Relaxed structures: Ga5Al3Se8

One point defect at a time was put into Ga5Al3Se8: Al vacancy (site 1 of 3); Ga vacancy (site 3 of 5); Se vacancy (site 6 of 8). The perfect cell has 48 atoms. Its lattice was held, and the atoms relaxed.

A neutral Al vacancy (site 1 of 3) in Ga5Al3Se8 (P3m1), 48-atom cell, relaxed in PBE+D3(BJ):
47
Lattice="0 -6.5056 0 -5.634 3.2528 0 0 0 -32.0508" pbc="T T T"
Ga -5.492 -3.175 -30.652
Ga -1.72 -3.174 -30.668
Ga -3.607 0.065 -30.652
Se -3.602 -4.261 -29.491
Se -5.487 -1.008 -29.466
Se -1.728 -1.014 -29.466
Se -5.246 -3.119 -26.428
Se -3.44 0.258 -26.427
Al -1.498 -5.3 -25.457
Al -3.456 -1.912 -25.457
Se -1.129 -2.827 -25.43
Ga -0.506 -2.466 -23.019
Ga -4.024 -2.373 -23.043
Ga -2.185 0.947 -23.043
Se -0.307 -0.268 -21.934
Se -4.137 -0.139 -21.935
Se -2.257 -3.476 -21.655
Se -3.91 -2.237 -18.517
Se -0.148 -2.24 -18.53
Se -2.027 1.006 -18.516
Al -2.024 -3.322 -17.377
Al -3.91 -0.07 -17.367
Al -0.149 -0.077 -17.367
Ga -2.013 -3.316 -14.882
Ga -3.895 -0.063 -14.875
Ga -0.135 -0.068 -14.874
Se -3.89 -2.233 -13.678
Se -0.138 -2.234 -13.671
Se -2.013 1.022 -13.679
Se -1.877 -3.259 -10.372
Se -3.755 -0.006 -10.373
Se -5.633 3.247 -10.373
Al -5.631 -1.09 -9.22
Al -1.875 -1.089 -9.22
Al -3.754 2.163 -9.22
Ga -3.743 -4.337 -6.728
Ga -5.621 -1.085 -6.727
Ga -1.865 -1.084 -6.728
Se -5.62 -3.253 -5.529
Se -1.864 -3.253 -5.529
Se -3.742 0 -5.529
Se -3.624 -4.273 -2.236
Se -5.495 -1.019 -2.247
Se -1.741 -1.015 -2.247
Ga -5.501 -3.183 -1.053
Ga -1.739 -3.185 -1.068
Ga -3.618 0.062 -1.053

A neutral Se vacancy (site 6 of 8) in Ga5Al3Se8 (P3m1), 48-atom cell, relaxed in PBE+D3(BJ):
{"group": "P31m", "cell": {"a": 6.506, "c": 32.051}, "sites": [["Al", "1a", 0, 0, 0.7879], ["Al", "2b", "1/3", "2/3", 0.7882], ["Al", "3c", 0, 0.334, 0.2906], ["Al", "3c", 0, 0.6858, 0.5346], ["Ga", "1a", 0, 0, 0.7102], ["Ga", "2b", "1/3", "2/3", 0.7106], ["Ga", "3c", 0, 0.3339, 0.213], ["Ga", "3c", 0, 0.6667, 0.9618], ["Ga", "3c", 0, 0.6667, 0.0381], ["Ga", "3c", 0, 0.7214, 0.4561], ["Se", "1a", 0, 0, 0.5769], ["Se", "2b", "1/3", "2/3", 0.4239], ["Se", "2b", "1/3", "2/3", 0.5668], ["Se", "3c", 0, 0.3333, 0.9246], ["Se", "3c", 0, 0.3334, 0.0749], ["Se", "3c", 0, 0.6657, 0.673], ["Se", "3c", 0, 0.667, 0.1756], ["Se", "3c", 0, 0.667, 0.824], ["Se", "3c", 0, 0.6679, 0.3265]]}
